Relaxed structures: BeHg2Zn2Se5

A uniaxial stress strained BeHg2Zn2Se5 along [100]. Positive strain is tensile. Indices refer to the conventional cell of the ordered crystal (I-4m2). The atoms and the rest of the lattice relaxed, so that the only stress is the imposed one.

BeHg2Zn2Se5 (I-4m2), -2.4% uniaxial strain along [100], relaxed in HSE06:
{"group": "Imm2", "cell": {"a": 3.944, "b": 4.043, "c": 29.917}, "sites": [["Be", "2b", 0, 0.5, 0.5001], ["Hg", "2b", 0, 0.5, 0.0969], ["Hg", "2b", 0, 0.5, 0.9043], ["Se", "2a", 0, 0, 0.1536], ["Se", "2a", 0, 0, 0.3455], ["Se", "2a", 0, 0, 0.5379], ["Se", "2a", 0, 0, 0.7496], ["Se", "2a", 0, 0, 0.9613], ["Zn", "2b", 0, 0.5, 0.2986], ["Zn", "2b", 0, 0.5, 0.7022]]}

BeHg2Zn2Se5 (I-4m2), -2.4% uniaxial strain along [100], relaxed in PBEsol:
{"group": "Imm2", "cell": {"a": 3.91, "b": 4.009, "c": 29.674}, "sites": [["Be", "2a", 0, 0, 0.5002], ["Hg", "2a", 0, 0, 0.0973], ["Hg", "2a", 0, 0, 0.9039], ["Se", "2b", 0, 0.5, 0.1544], ["Se", "2b", 0, 0.5, 0.3447], ["Se", "2b", 0, 0.5, 0.5379], ["Se", "2b", 0, 0.5, 0.7495], ["Se", "2b", 0, 0.5, 0.9613], ["Zn", "2a", 0, 0, 0.2983], ["Zn", "2a", 0, 0, 0.7025]]}

BeHg2Zn2Se5 (I-4m2), -2.4% uniaxial strain along [100], relaxed in r2SCAN:
{"group": "Imm2", "cell": {"a": 3.931, "b": 4.029, "c": 29.967}, "sites": [["Be", "2a", 0, 0, 0.5001], ["Hg", "2a", 0, 0, 0.0975], ["Hg", "2a", 0, 0, 0.9036], ["Se", "2b", 0, 0.5, 0.1548], ["Se", "2b", 0, 0.5, 0.3443], ["Se", "2b", 0, 0.5, 0.538], ["Se", "2b", 0, 0.5, 0.7496], ["Se", "2b", 0, 0.5, 0.9611], ["Zn", "2a", 0, 0, 0.2981], ["Zn", "2a", 0, 0, 0.7027]]}

BeHg2Zn2Se5 (I-4m2), -1.2% uniaxial strain along [100], relaxed in HSE06:
{"group": "Imm2", "cell": {"a": 3.992, "b": 4.042, "c": 29.725}, "sites": [["Be", "2a", 0, 0, 0.5001], ["Hg", "2a", 0, 0, 0.0966], ["Hg", "2a", 0, 0, 0.904], ["Se", "2b", 0, 0.5, 0.1539], ["Se", "2b", 0, 0.5, 0.3457], ["Se", "2b", 0, 0.5, 0.5381], ["Se", "2b", 0, 0.5, 0.7498], ["Se", "2b", 0, 0.5, 0.9615], ["Zn", "2a", 0, 0, 0.2984], ["Zn", "2a", 0, 0, 0.702]]}

BeHg2Zn2Se5 (I-4m2), -1.2% uniaxial strain along [100], relaxed in PBEsol:
{"group": "Imm2", "cell": {"a": 3.958, "b": 4.008, "c": 29.473}, "sites": [["Be", "2a", 0, 0, 0.5001], ["Hg", "2a", 0, 0, 0.097], ["Hg", "2a", 0, 0, 0.9036], ["Se", "2b", 0, 0.5, 0.1547], ["Se", "2b", 0, 0.5, 0.3449], ["Se", "2b", 0, 0.5, 0.5381], ["Se", "2b", 0, 0.5, 0.7498], ["Se", "2b", 0, 0.5, 0.9615], ["Zn", "2a", 0, 0, 0.2981], ["Zn", "2a", 0, 0, 0.7023]]}

BeHg2Zn2Se5 (I-4m2), -1.2% uniaxial strain along [100], relaxed in r2SCAN:
{"group": "Imm2", "cell": {"a": 3.979, "b": 4.028, "c": 29.767}, "sites": [["Be", "2a", 0, 0, 0.5001], ["Hg", "2a", 0, 0, 0.0972], ["Hg", "2a", 0, 0, 0.9034], ["Se", "2b", 0, 0.5, 0.155], ["Se", "2b", 0, 0.5, 0.3445], ["Se", "2b", 0, 0.5, 0.5382], ["Se", "2b", 0, 0.5, 0.7498], ["Se", "2b", 0, 0.5, 0.9614], ["Zn", "2a", 0, 0, 0.2979], ["Zn", "2a", 0, 0, 0.7025]]}

BeHg2Zn2Se5 (I-4m2), +1.2% uniaxial strain along [100], relaxed in HSE06:
{"group": "Imm2", "cell": {"a": 4.04, "b": 4.089, "c": 29.327}, "sites": [["Be", "2a", 0, 0, 0.5001], ["Hg", "2a", 0, 0, 0.0966], ["Hg", "2a", 0, 0, 0.904], ["Se", "2b", 0, 0.5, 0.1539], ["Se", "2b", 0, 0.5, 0.3457], ["Se", "2b", 0, 0.5, 0.5381], ["Se", "2b", 0, 0.5, 0.7498], ["Se", "2b", 0, 0.5, 0.9616], ["Zn", "2a", 0, 0, 0.2984], ["Zn", "2a", 0, 0, 0.702]]}

BeHg2Zn2Se5 (I-4m2), +1.2% uniaxial strain along [100], relaxed in PBEsol:
{"group": "Imm2", "cell": {"a": 4.006, "b": 4.055, "c": 29.055}, "sites": [["Be", "2a", 0, 0, 0.5001], ["Hg", "2a", 0, 0, 0.097], ["Hg", "2a", 0, 0, 0.9036], ["Se", "2b", 0, 0.5, 0.1547], ["Se", "2b", 0, 0.5, 0.3449], ["Se", "2b", 0, 0.5, 0.538], ["Se", "2b", 0, 0.5, 0.7498], ["Se", "2b", 0, 0.5, 0.9616], ["Zn", "2a", 0, 0, 0.2981], ["Zn", "2a", 0, 0, 0.7023]]}

BeHg2Zn2Se5 (I-4m2), +1.2% uniaxial strain along [100], relaxed in r2SCAN:
{"group": "Imm2", "cell": {"a": 4.027, "b": 4.076, "c": 29.354}, "sites": [["Be", "2a", 0, 0, 0.5001], ["Hg", "2a", 0, 0, 0.0972], ["Hg", "2a", 0, 0, 0.9034], ["Se", "2b", 0, 0.5, 0.1551], ["Se", "2b", 0, 0.5, 0.3445], ["Se", "2b", 0, 0.5, 0.5382], ["Se", "2b", 0, 0.5, 0.7498], ["Se", "2b", 0, 0.5, 0.9614], ["Zn", "2a", 0, 0, 0.2979], ["Zn", "2a", 0, 0, 0.7025]]}

BeHg2Zn2Se5 (I-4m2), +2.4% uniaxial strain along [100], relaxed in HSE06:
{"group": "Imm2", "cell": {"a": 4.039, "b": 4.138, "c": 29.122}, "sites": [["Be", "2b", 0, 0.5, 0.5001], ["Hg", "2b", 0, 0.5, 0.0968], ["Hg", "2b", 0, 0.5, 0.9043], ["Se", "2a", 0, 0, 0.1537], ["Se", "2a", 0, 0, 0.3455], ["Se", "2a", 0, 0, 0.5378], ["Se", "2a", 0, 0, 0.7496], ["Se", "2a", 0, 0, 0.9614], ["Zn", "2b", 0, 0.5, 0.2986], ["Zn", "2b", 0, 0.5, 0.7022]]}

BeHg2Zn2Se5 (I-4m2), +2.4% uniaxial strain along [100], relaxed in PBEsol:
{"group": "Imm2", "cell": {"a": 4.006, "b": 4.103, "c": 28.839}, "sites": [["Be", "2a", 0, 0, 0.5002], ["Hg", "2a", 0, 0, 0.0972], ["Hg", "2a", 0, 0, 0.9039], ["Se", "2b", 0, 0.5, 0.1545], ["Se", "2b", 0, 0.5, 0.3446], ["Se", "2b", 0, 0.5, 0.5377], ["Se", "2b", 0, 0.5, 0.7496], ["Se", "2b", 0, 0.5, 0.9614], ["Zn", "2a", 0, 0, 0.2983], ["Zn", "2a", 0, 0, 0.7025]]}

BeHg2Zn2Se5 (I-4m2), +2.4% uniaxial strain along [100], relaxed in r2SCAN:
{"group": "Imm2", "cell": {"a": 4.027, "b": 4.124, "c": 29.14}, "sites": [["Be", "2a", 0, 0, 0.5001], ["Hg", "2a", 0, 0, 0.0975], ["Hg", "2a", 0, 0, 0.9037], ["Se", "2b", 0, 0.5, 0.1549], ["Se", "2b", 0, 0.5, 0.3443], ["Se", "2b", 0, 0.5, 0.5379], ["Se", "2b", 0, 0.5, 0.7496], ["Se", "2b", 0, 0.5, 0.9613], ["Zn", "2a", 0, 0, 0.2981], ["Zn", "2a", 0, 0, 0.7027]]}

BeHg2Zn2Se5 (I-4m2), +2.4% uniaxial strain along [100], other dimensions held, relaxed in HSE06:
{"group": "Imm2", "cell": {"a": 4.041, "b": 4.138, "c": 29.528}, "sites": [["Be", "2a", 0, 0, 0.5001], ["Hg", "2a", 0, 0, 0.0969], ["Hg", "2a", 0, 0, 0.9042], ["Se", "2b", 0, 0.5, 0.1537], ["Se", "2b", 0, 0.5, 0.3455], ["Se", "2b", 0, 0.5, 0.538], ["Se", "2b", 0, 0.5, 0.7496], ["Se", "2b", 0, 0.5, 0.9613], ["Zn", "2a", 0, 0, 0.2986], ["Zn", "2a", 0, 0, 0.7021]]}

BeHg2Zn2Se5 (I-4m2), +2.4% uniaxial strain along [100], other dimensions held, relaxed in PBEsol:
{"group": "Imm2", "cell": {"a": 4.006, "b": 4.103, "c": 29.266}, "sites": [["Be", "2b", 0, 0.5, 0.5001], ["Hg", "2b", 0, 0.5, 0.0973], ["Hg", "2b", 0, 0.5, 0.9038], ["Se", "2a", 0, 0, 0.1545], ["Se", "2a", 0, 0, 0.3447], ["Se", "2a", 0, 0, 0.538], ["Se", "2a", 0, 0, 0.7496], ["Se", "2a", 0, 0, 0.9613], ["Zn", "2b", 0, 0.5, 0.2982], ["Zn", "2b", 0, 0.5, 0.7025]]}

BeHg2Zn2Se5 (I-4m2), +2.4% uniaxial strain along [100], other dimensions held, relaxed in r2SCAN:
{"group": "Imm2", "cell": {"a": 4.028, "b": 4.124, "c": 29.565}, "sites": [["Be", "2b", 0, 0.5, 0.5001], ["Hg", "2b", 0, 0.5, 0.0975], ["Hg", "2b", 0, 0.5, 0.9036], ["Se", "2a", 0, 0, 0.1549], ["Se", "2a", 0, 0, 0.3443], ["Se", "2a", 0, 0, 0.5382], ["Se", "2a", 0, 0, 0.7496], ["Se", "2a", 0, 0, 0.9611], ["Zn", "2b", 0, 0.5, 0.2981], ["Zn", "2b", 0, 0.5, 0.7027]]}
